Computed properties of TlPbGaCl6 (P3)

TlPbGaCl6 was modelled from TlSnGaF6 (P3) by replacing Sn by Pb, then replacing F by Cl.

Structure relaxed by r2SCAN in our DFT code. Relaxed separately: the hybrid r2SCANh (our DFT code) and PBEsol (our DFT code).

Computing times, on virtual CPUs of a shared AMD EPYC server
Method | k-points | One run
r2SCAN (our DFT code) | 4×4×4 | 38 s on 1 CPU
r2SCAN (GPAW) | 4×4×4 | not given
PBEsol (our DFT code) | 4×4×4 | 23 s on 1 CPU
MS2 (GPAW) | 4×4×4 | not given
MGGAC (VASP) | 4×4×4 | not given
r2SCANh (our DFT code) | 3×3×3 | 91 s on 1 CPU
One run is the wall time to compute the 9-atom cell from scratch, at fixed geometry with those k-points, plus any analysis of its bands, orbitals and charges, which differs between methods. Semilocal runs correct the energies, forces and stresses of r2SCANh (our DFT code) for a coarse k-mesh, and a single run's time leaves them out.

Spin-orbit coupling is left out of the properties listed below, though the crystal holds Pb and Tl. r2SCANh is a global hybrid on r2SCAN.

data_TlPbGaCl6
_symmetry_space_group_name_H-M 'P3'
_symmetry_Int_Tables_number 143
_cell_length_a 6.85
_cell_length_b 6.85
_cell_length_c 5.937
_cell_angle_alpha 90
_cell_angle_beta 90
_cell_angle_gamma 120
loop_
_atom_site_label
_atom_site_fract_x
_atom_site_fract_y
_atom_site_fract_z
Cl1 0.0089 0.4639 0.1928
Cl2 0.2323 0.3402 0.6458
Ga1 0.3333 0.6667 0.4414
Pb1 0.6667 0.3333 0.5178
Tl1 0 0 0.1228

Property | Method and value
Band gap (eV) | r2SCAN gives 3.62, r2SCANh gives 4.36, PBEsol gives 3.02
Formation energy (eV/atom) | r2SCAN gives −1.304, PBEsol gives −1.125
Volume per atom (Å³) | r2SCAN gives 26.80, r2SCANh gives 26.77, PBEsol gives 26.14
Harmonic-mean electron mass (m_e) | r2SCAN gives 0.797, PBEsol gives 0.801

In r2SCAN the gap is indirect; the valence edge is mainly Cl p; the conduction edge is mainly Ga s and Cl p. LDA in the program GPAW disagrees on the volume per atom, giving 23.44 Å³. The hybrid HSE06 in our DFT code has no result, as it relaxes the crystal to another structure.

At 0 K, r2SCAN finds no imaginary vibration at the zone centre, though PBEsol finds almost no stiffness against one strain.